Cs2Sn2BrCl5 (Cm)

This crystal was modelled from CsPbBr3 (Cmcm) by replacing 83.3% of the Br by Cl in an ordered pattern, then replacing Pb by Sn.

r2SCAN: meta-GGA DFT (our DFT code), gave the structure
G0W0@HSE06: many-body GW (VASP), at the r2SCAN geometry
PBEsol: plane-wave DFT (our DFT code), relaxed for itself

Computing times, on virtual CPUs of a shared AMD EPYC server
Method | k-points | One run
r2SCAN (our DFT code) | 6×6×3 | 1.8 min on 1 CPU
PBEsol (our DFT code) | 6×6×3 | 72 s on 1 CPU
r2SCAN+rVV10 (our DFT code) | 6×6×3 | 65 s on 1 CPU
TASK (GPAW) | 6×6×3 | not given
HSE06 (our DFT code) | 4×4×1 | 75 s on 1 CPU
r2SCANh+SOC (our DFT code) | 4×4×1 | 3.5 min on 4 CPUs
G0W0@HSE06 (VASP) | 3×3×1 | not given
evGW0@r2SCAN (VASP) | 3×3×1 | not given
One run is the wall time to compute the 10-atom cell from scratch, at fixed geometry with those k-points, plus any analysis of its bands, orbitals and charges, which differs between methods.

A machine-learned potential finds that this structure, once disturbed, distorts and gains at least 6 meV per atom. The G0W0@HSE06 k-mesh misses a band edge, which was reached by a step of 0.09 eV along the r2SCAN bands. The formation energy's elemental references include the Br2 molecule.

The crystal is monoclinic (Cm). Its primitive cell in POSCAR format:
Cs2Sn2BrCl5
1.0
-0.0153 2.1668 -7.0358
0.0153 2.1668 7.0358
11.3516 0 0.0239
Cl Br Cs Sn
5 1 2 2
Direct
0.0546 0.9454 0.2196
0.9458 0.0542 0.72
0.353 0.647 0.47
0.3779 0.6221 0.0525
0.6412 0.3588 0.9692
0.6278 0.3722 0.5486
0.7528 0.2472 0.251
0.2531 0.7469 0.7621
0.0079 0.9921 0.0046
0.9859 0.0141 0.5023

At 0 K, r2SCAN finds it unstable, with imaginary vibration at the zone centre (down to 70i cm⁻¹).

Property | r2SCAN | G0W0@HSE06 | PBEsol
Band gap (eV) | 2.88 | 4.61 | 2.33
Formation energy (eV/atom) | −1.597 | n/a | −1.461
Volume per atom (Å³) | 34.61 | n/a | 32.97
Harmonic-mean electron mass (m_e) | 0.934 | n/a | 0.884

In r2SCAN the gap is indirect; the valence edge is mainly Cl p and Sn s; the conduction edge is mainly Sn p. The self-consistent evGW0@r2SCAN in the program VASP gives a band gap of 4.51 eV.